Computed properties of Cd2SnGeAs4 (I-42m)

The starting structure is a calculated one from the Alexandria database (agm004852086).

The geometry is from r2SCAN (500 eV cutoff) under symmetry constraints. Values from PBEsol follow a separate relaxation.

Computing times, on virtual CPUs of a shared AMD EPYC server
Method | k-points | One run
r2SCAN | 9×9×9 | 3 min on 1 CPU
PBEsol | 9×9×9 | 2.2 min on 1 CPU
r2SCAN+SOC | 9×9×9 | 3.1 min on 4 CPUs
HISS | 9×9×9 | 95 s on 16 CPUs
HSE06 | 9×9×9 | 1.7 min on 16 CPUs
One run is the wall time to compute the 8-atom cell from scratch, at fixed geometry with those k-points, plus any analysis of its bands, orbitals and charges, which differs between methods.

For the thermal conductivity, force constants were fitted to randomly displaced supercells, with k-meshes of their own, for the phonons' Boltzmann equation with three-phonon, four-phonon and isotope scattering. The crystal is perfect, ordered and at its 0 K volume, and conduction and scattering by electrons are left out. With r2SCAN or PBEsol, half of about 90 measured crystals came within a fifth and nine in ten within a factor of 2, not counting the softest and most anharmonic, for which no value is given. Where a gap was too narrow for Born charges, long-range dipole forces are left out, which in tests changed a value by up to about 10%. A random alloy can conduct several times less than an ordered one, and tens of times less if its masses differ widely. A learned potential lacks long-range dipole forces, and is typically 10 to 25% from DFT.

Property | Method and value
Formation energy (eV/atom) | r2SCAN gives −0.138, PBEsol gives −0.033
Volume per atom (Å³) | r2SCAN gives 26.80, PBEsol gives 26.45
Mean lattice thermal conductivity at 300 K (W/(m K)) | r2SCAN gives 7.06, PBEsol gives 5.61
Bulk modulus (GPa) | PBEsol gives 57

It has no band gap in r2SCAN, and the states at the Fermi level are mainly As p. It has none in HSE06 either.

At 0 K, r2SCAN finds no imaginary vibration at the zone centre.

Tetragonal, I-42m (No. 121), with a = 5.905 Å, c = 12.295 Å
Ge 2b (0, 0, 1/2)
As 8i (0.264, 0.264, 0.1209)
Cd 4d (0, 1/2, 1/4)
Sn 2a (0, 0, 0)